Relaxed structures: Zn4HfSnO8

One point defect at a time was put into Zn4HfSnO8: O vacancy (next to 1 Sn and 2 Zn); O vacancy (next to 1 Hf and 2 Zn). The perfect cell has 28 atoms. Its lattice was held, and the atoms relaxed.

Zn4HfSnO8 (P2/m), relaxed in HSE06:
{"group": "P2/m", "cell": {"a": 5.211, "b": 3.253, "c": 9.657, "beta": 90.12}, "sites": [["Hf", "1g", 0.5, 0, 0.5], ["O", "2m", 0.1851, 0, 0.3751], ["O", "2m", 0.3058, 0, 0.8756], ["O", "2n", 0.1487, 0.5, 0.1174], ["O", "2n", 0.3559, 0.5, 0.6192], ["Sn", "1a", 0, 0, 0], ["Zn", "2n", 0.0112, 0.5, 0.3218], ["Zn", "2n", 0.4845, 0.5, 0.8259]]}

Zn4HfSnO8 (P2/m), relaxed in PBEsol:
{"group": "P2/m", "cell": {"a": 5.196, "b": 3.256, "c": 9.592, "beta": 90.33}, "sites": [["Hf", "1g", 0.5, 0, 0.5], ["O", "2m", 0.1811, 0, 0.3765], ["O", "2m", 0.3091, 0, 0.875], ["O", "2n", 0.1483, 0.5, 0.12], ["O", "2n", 0.358, 0.5, 0.6199], ["Sn", "1a", 0, 0, 0], ["Zn", "2n", 0.0089, 0.5, 0.3234], ["Zn", "2n", 0.485, 0.5, 0.8263]]}

Zn4HfSnO8 (P2/m), relaxed in r2SCAN+rVV10:
{"group": "P2/m", "cell": {"a": 5.191, "b": 3.247, "c": 9.568, "beta": 90.27}, "sites": [["Hf", "1g", 0.5, 0, 0.5], ["O", "2m", 0.1823, 0, 0.3752], ["O", "2m", 0.3081, 0, 0.875], ["O", "2n", 0.1483, 0.5, 0.1188], ["O", "2n", 0.357, 0.5, 0.62], ["Sn", "1a", 0, 0, 0], ["Zn", "2n", 0.0085, 0.5, 0.3222], ["Zn", "2n", 0.4862, 0.5, 0.826]]}

A neutral O vacancy (next to 1 Sn and 2 Zn) in Zn4HfSnO8 (P2/m), 28-atom cell, relaxed in HSE06:
27
Lattice="-5.2106 -3.2525 0.0055 5.2106 -3.2525 -0.0055 -0.0094 3.2525 9.6574" pbc="T T T"
Sn -0.006 0 0.019
O 0.831 -4.96 1.178
O -1.382 -3.253 1.172
O 3.579 -3.253 1.184
O 0.831 -1.546 1.178
Zn -2.455 -1.698 1.611
Zn 2.755 -1.555 1.606
Zn 0.042 -4.868 3.077
Zn 0.042 -1.638 3.077
O 0.891 -3.253 3.713
O -1.912 -1.627 3.681
O 3.299 -1.626 3.676
O 0.852 0 3.729
Hf 2.579 -3.253 4.806
Hf 2.551 0 4.815
O -1.014 -3.253 6.006
O -3.392 -1.651 6.048
O 1.819 -1.602 6.043
O -1.054 0 6.109
Zn -0.114 -1.643 6.533
Zn -0.114 1.643 6.533
Zn 2.531 -1.651 7.946
Zn -2.679 -1.601 7.951
O -0.815 -1.703 8.502
O -3.598 0 8.502
O -0.815 1.703 8.502
Sn 0.226 0 9.551

A neutral O vacancy (next to 1 Sn and 2 Zn) in Zn4HfSnO8 (P2/m), 28-atom cell, relaxed in PBEsol:
27
Lattice="-5.196 -3.2558 0.0152 5.196 -3.2558 -0.0152 -0.0276 3.2558 9.5918" pbc="T T T"
Sn -0.001 0 0.021
O 0.831 -4.956 1.189
O -1.376 -3.256 1.184
O 3.545 -3.256 1.162
O 0.831 -1.555 1.189
Zn -2.446 -1.706 1.601
Zn 2.75 -1.55 1.586
Zn 0.02 -4.867 3.067
Zn 0.02 -1.644 3.067
O 3.271 -1.628 3.639
O 0.863 -3.256 3.698
O -1.925 -1.627 3.654
O 0.82 0 3.702
Hf 2.562 -3.256 4.771
Hf 2.528 0 4.772
O -1.011 -3.256 5.957
O -3.389 -1.653 6.017
O 1.807 -1.603 6.001
O -1.041 0 6.056
Zn -0.119 -1.646 6.475
Zn -0.119 1.646 6.475
Zn -2.693 -1.625 7.914
Zn 2.503 -1.631 7.899
O -0.823 -1.697 8.428
O -0.823 1.697 8.428
O -3.58 0 8.453
Sn 0.224 0 9.476

A neutral O vacancy (next to 1 Sn and 2 Zn) in Zn4HfSnO8 (P2/m), 28-atom cell, relaxed in r2SCAN:
27
Lattice="-5.2009 -3.2532 0.0113 5.2009 -3.2532 -0.0113 -0.0203 3.2532 9.6177" pbc="T T T"
Sn -0.001 0 0.02
O 0.835 -4.953 1.178
O -1.376 -3.253 1.178
O 3.567 -3.253 1.179
O 0.835 -1.554 1.178
Zn -2.449 -1.702 1.611
Zn 2.752 -1.552 1.6
Zn 0.027 -4.865 3.064
Zn 0.027 -1.641 3.064
O 0.876 -3.253 3.695
O -1.916 -1.627 3.664
O 3.285 -1.626 3.652
O 0.836 0 3.701
Hf 2.566 -3.253 4.788
Hf 2.534 0 4.789
O -1.014 -3.253 5.981
O -3.393 -1.651 6.031
O 1.808 -1.603 6.019
O -1.042 0 6.075
Zn -0.119 -1.645 6.501
Zn -0.119 1.645 6.501
Zn -2.695 -1.626 7.936
Zn 2.506 -1.627 7.925
O -0.822 -1.697 8.462
O -3.586 0 8.469
O -0.822 1.697 8.462
Sn 0.225 0 9.502

A neutral O vacancy (next to 1 Sn and 2 Zn) in Zn4HfSnO8 (P2/m), 28-atom cell, relaxed in r2SCAN+rVV10:
27
Lattice="-5.1909 -3.2468 0.0123 5.1909 -3.2468 -0.0123 -0.0222 3.2468 9.5678" pbc="T T T"
Sn 0.006 0 0.017
O 0.837 -4.935 1.167
O -1.366 -3.247 1.178
O 3.568 -3.247 1.177
O 0.837 -1.558 1.167
Zn -2.444 -1.699 1.604
Zn 2.747 -1.548 1.591
Zn 0.018 -4.853 3.045
Zn 0.018 -1.641 3.045
O -1.917 -1.624 3.641
O 3.274 -1.622 3.629
O 0.867 -3.247 3.678
O 0.828 0 3.672
Hf 2.558 -3.247 4.769
Hf 2.523 0 4.761
O -1.017 -3.247 5.955
O -3.387 -1.647 6.003
O 1.804 -1.6 5.99
O -1.032 0 6.036
Zn -0.118 -1.642 6.462
Zn -0.118 1.642 6.462
Zn -2.7 -1.648 7.912
Zn 2.491 -1.599 7.899
O -0.818 -1.688 8.419
O -3.569 0 8.427
O -0.818 1.688 8.419
Sn 0.223 0 9.446

A neutral O vacancy (next to 1 Hf and 2 Zn) in Zn4HfSnO8 (P2/m), 28-atom cell, relaxed in HSE06:
27
Lattice="-5.2106 -3.2525 0.0055 5.2106 -3.2525 -0.0055 -0.0094 3.2525 9.6574" pbc="T T T"
Sn -5.203 -3.253 0.015
O 0.78 -4.874 1.144
O 0.78 -1.631 1.144
O -1.549 -3.253 1.248
O 3.664 -3.253 1.273
Zn 2.688 -1.63 1.646
Zn -2.522 -1.622 1.651
Zn 0.029 -4.809 3.064
Zn 0.029 -1.696 3.064
O 1.019 -3.253 3.645
O 0.884 0 3.602
O -1.855 -1.68 3.714
O 3.356 -1.572 3.709
Hf 2.413 0 4.778
Hf -2.519 0 4.866
O -3.323 -1.635 5.995
O 1.888 -1.617 5.989
O -0.869 0 6.029
Zn -0.2 -1.903 6.438
Zn -0.2 1.903 6.438
Zn -2.71 -1.627 7.981
Zn 2.501 -1.625 7.975
O -0.777 -1.642 8.532
O -3.568 0 8.54
O -0.777 1.642 8.532
O 1.66 0 8.55
Sn -0.01 0 9.621

A neutral O vacancy (next to 1 Hf and 2 Zn) in Zn4HfSnO8 (P2/m), 28-atom cell, relaxed in PBEsol:
27
Lattice="-5.196 -3.2558 0.0152 5.196 -3.2558 -0.0152 -0.0276 3.2558 9.5918" pbc="T T T"
Sn -5.181 -3.256 0.026
O 0.78 -4.876 1.156
O -1.554 -3.256 1.249
O 0.78 -1.636 1.156
O 3.651 -3.256 1.282
Zn -2.514 -1.624 1.642
Zn 2.682 -1.632 1.626
Zn 0.009 -4.808 3.056
Zn 0.009 -1.703 3.056
O 0.992 -3.256 3.636
O 0.848 0 3.582
O -1.869 -1.687 3.693
O 3.327 -1.569 3.677
Hf 2.381 0 4.747
Hf -2.518 0 4.842
O 1.858 -1.625 5.95
O -3.338 -1.631 5.965
O -0.861 0 5.991
Zn -0.216 -1.925 6.375
Zn -0.216 1.925 6.375
Zn -2.71 -1.628 7.925
Zn 2.486 -1.628 7.91
O -0.78 -1.649 8.439
O -0.78 1.649 8.439
O -3.545 0 8.487
O 1.675 0 8.492
Sn -0.022 0 9.545

A neutral O vacancy (next to 1 Hf and 2 Zn) in Zn4HfSnO8 (P2/m), 28-atom cell, relaxed in r2SCAN:
27
Lattice="-5.2009 -3.2532 0.0113 5.2009 -3.2532 -0.0113 -0.0203 3.2532 9.6177" pbc="T T T"
Sn -5.188 -3.253 0.024
O 0.783 -4.873 1.147
O 0.783 -1.634 1.147
O -1.548 -3.253 1.25
O 3.657 -3.253 1.28
Zn -2.518 -1.623 1.65
Zn 2.683 -1.63 1.639
Zn 0.014 -4.804 3.052
Zn 0.014 -1.702 3.052
O 1.009 -3.253 3.628
O 0.86 0 3.586
O -1.861 -1.685 3.701
O 3.34 -1.568 3.689
Hf 2.386 0 4.762
Hf -2.515 0 4.85
O -3.337 -1.63 5.98
O 1.863 -1.623 5.968
O -0.863 0 6.011
Zn -0.212 -1.925 6.403
Zn -0.212 1.925 6.403
Zn -2.707 -1.626 7.946
Zn 2.494 -1.628 7.935
O -0.779 -1.646 8.48
O -3.551 0 8.512
O 1.67 0 8.513
O -0.779 1.646 8.48
Sn -0.016 0 9.573

A neutral O vacancy (next to 1 Hf and 2 Zn) in Zn4HfSnO8 (P2/m), 28-atom cell, relaxed in r2SCAN+rVV10:
27
Lattice="-5.1909 -3.2468 0.0123 5.1909 -3.2468 -0.0123 -0.0222 3.2468 9.5678" pbc="T T T"
Sn -5.177 -3.247 0.025
O 0.781 -4.863 1.142
O 0.781 -1.631 1.142
O -1.543 -3.247 1.247
O 3.651 -3.247 1.279
Zn -2.517 -1.62 1.644
Zn 2.674 -1.626 1.632
Zn 0.008 -4.795 3.036
Zn 0.008 -1.699 3.036
O 1.008 -3.247 3.602
O 0.854 0 3.564
O -1.861 -1.684 3.683
O 3.33 -1.563 3.67
Hf 2.378 0 4.744
Hf -2.511 0 4.825
O 1.85 -1.624 5.941
O -3.34 -1.622 5.953
O -0.857 0 5.982
Zn -0.213 -1.925 6.363
Zn -0.213 1.925 6.363
Zn -2.697 -1.621 7.906
Zn 2.494 -1.626 7.894
O -0.775 -1.643 8.429
O -0.775 1.643 8.429
O -3.542 0 8.469
O 1.673 0 8.471
Sn -0.015 0 9.521
